Relaxed structures: CdS

Films of CdS with (10-10) faces were cut to different thicknesses. Each has the bulk's composition, and bare surfaces. The in-plane lattice was held at the bulk's, and all atoms relaxed.

The (10-10) surface of CdS (P63mc), 3.6 Å film, relaxed in PBE (GPAW):
8
Lattice="4.1857 0 0 0 13.6487 0 0 0 15.4253" pbc="T T F"
S 0 1.187 6.552
S 2.093 11.063 6.629
Cd 2.093 13.526 6.779
Cd 0 10.051 7.488
Cd 0 3.227 7.938
Cd 2.093 6.702 8.646
S 2.093 4.239 8.797
S 0 8.012 8.873

The (10-10) surface of CdS (P63mc), 3.6 Å film, relaxed in WC (SIESTA):
8
Lattice="4.1439 0 0 0 13.5017 0 0 0 15.4253" pbc="T T F"
S 0 1.197 6.486
S 2.072 10.924 6.564
Cd 2.072 13.377 6.804
Cd 0 9.943 7.502
Cd 0 3.192 7.924
Cd 2.072 6.627 8.622
S 2.072 4.173 8.862
S 0 7.948 8.94

The (10-10) surface of CdS (P63mc), 7.3 Å film, relaxed in PBE (GPAW):
16
Lattice="4.1857 0 0 0 13.6487 0 0 0 19.0633" pbc="T T F"
S 0 0.903 6.186
Cd 0 3.115 7.141
Cd 2.093 13.556 7.216
S 2.093 11.062 7.505
S 2.093 4.374 7.771
Cd 2.093 6.751 8.496
Cd 0 10.412 8.67
S 0 7.833 9.233
S 2.093 1.008 9.83
Cd 2.093 3.588 10.393
Cd 0 13.576 10.568
S 0 11.198 11.292
S 0 4.238 11.558
Cd 0 6.732 11.847
Cd 2.093 9.94 11.922
S 2.093 7.727 12.877

The (10-10) surface of CdS (P63mc), 7.3 Å film, relaxed in WC (SIESTA):
16
Lattice="4.1439 0 0 0 13.5017 0 0 0 19.0633" pbc="T T F"
S 0 0.857 6.209
Cd 0 3.006 7.279
Cd 2.072 13.383 7.276
S 2.072 10.89 7.514
S 2.072 4.363 7.747
Cd 2.072 6.703 8.566
Cd 0 10.384 8.761
S 0 7.795 9.323
S 2.072 1.044 9.74
Cd 2.072 3.634 10.302
Cd 0 13.454 10.498
S 0 11.114 11.316
S 0 4.139 11.549
Cd 0 6.632 11.788
Cd 2.072 9.757 11.784
S 2.072 7.608 12.854

The (10-10) surface of CdS (P63mc), 10.9 Å film, relaxed in PBE (GPAW):
24
Lattice="4.1857 0 0 0 13.6487 0 0 0 22.7012" pbc="T T F"
S 0 0.81 6.238
Cd 0 3.038 7.109
Cd 2.093 13.502 7.338
S 2.093 11.003 7.537
S 2.093 4.324 7.745
Cd 2.093 6.722 8.405
Cd 0 10.541 8.787
S 0 7.83 9.106
S 2.093 0.897 9.917
Cd 2.093 3.409 10.283
Cd 0 0.104 11.122
S 0 11.181 11.326
S 0 4.357 11.376
Cd 0 6.929 11.579
Cd 2.093 10.233 12.419
S 2.093 7.721 12.784
S 0 1.006 13.595
Cd 0 3.717 13.914
Cd 2.093 13.546 14.296
S 2.093 11.148 14.956
S 2.093 4.179 15.164
Cd 2.093 6.678 15.363
Cd 0 9.863 15.593
S 0 7.634 16.463

The (10-10) surface of CdS (P63mc), 10.9 Å film, relaxed in WC (SIESTA):
24
Lattice="4.1439 0 0 0 13.5017 0 0 0 22.7012" pbc="T T F"
S 0 0.76 6.27
Cd 0 2.925 7.266
Cd 2.072 13.327 7.395
S 2.072 10.835 7.545
S 2.072 4.275 7.789
Cd 2.072 6.639 8.526
Cd 0 10.483 8.84
S 0 7.798 9.175
S 2.072 0.897 9.883
Cd 2.072 3.392 10.275
Cd 0 0.145 11.113
S 0 11.095 11.344
S 0 4.344 11.357
Cd 0 6.896 11.588
Cd 2.072 10.143 12.426
S 2.072 7.647 12.819
S 0 1.048 13.527
Cd 0 3.732 13.861
Cd 2.072 13.39 14.175
S 2.072 11.026 14.912
S 2.072 4.084 15.156
Cd 2.072 6.576 15.306
Cd 0 9.676 15.436
S 0 7.51 16.431
